Computed properties of CaNiPI (R3m)

CaNiPI was modelled from CaMgPBr (R3m; itself made from MgS by substitution) by replacing Br by I, then replacing Mg by Ni.

We optimised the atoms and lattice with plane-wave PBE in Quantum ESPRESSO, keeping the symmetry.

Computing times, on virtual CPUs of a shared server
Method | k-points | One run
PBE (Quantum ESPRESSO) | 11×11×11 | 2.6 min on 8 CPUs
One run is the wall time to compute the 4-atom cell from scratch, at fixed geometry with those k-points, plus any analysis of its bands, orbitals and charges, which differs between methods.

An atom moved by 0.8 Å as the cell relaxed, so its bonds may not be those that it was built with. The cell's proportions changed by 25% as it relaxed. The density of states is a broadened average over interpolated bands, and can be 20% or more from the value at the Fermi level itself. The formation energy's elemental references include the I2 molecule and orthorhombic P. The Fermi velocity is from interpolated bands, which at times puts it 10 to 20% too low. The spins were started parallel, and another order may lie lower.

data_CaNiPI
_symmetry_space_group_name_H-M 'R3m'
_symmetry_Int_Tables_number 160
_cell_length_a 3.896
_cell_length_b 3.896
_cell_length_c 24.995
_cell_angle_alpha 90
_cell_angle_beta 90
_cell_angle_gamma 120
loop_
_atom_site_label
_atom_site_fract_x
_atom_site_fract_y
_atom_site_fract_z
Ni1 0 0 0.0605
P1 0 0 0.7312
Ca1 0 0 0.4796
I1 0 0 0.2287

Formation energy (eV/atom): PBE gives −0.767
Spin moment per atom (μB): PBE gives 0.09
Volume per atom (Å³): PBE gives 27.38
Density of states at E_F (states/eV per atom): PBE gives 0.82
Mean Fermi velocity (10⁵ m/s): PBE gives 2.3

It has no band gap in PBE.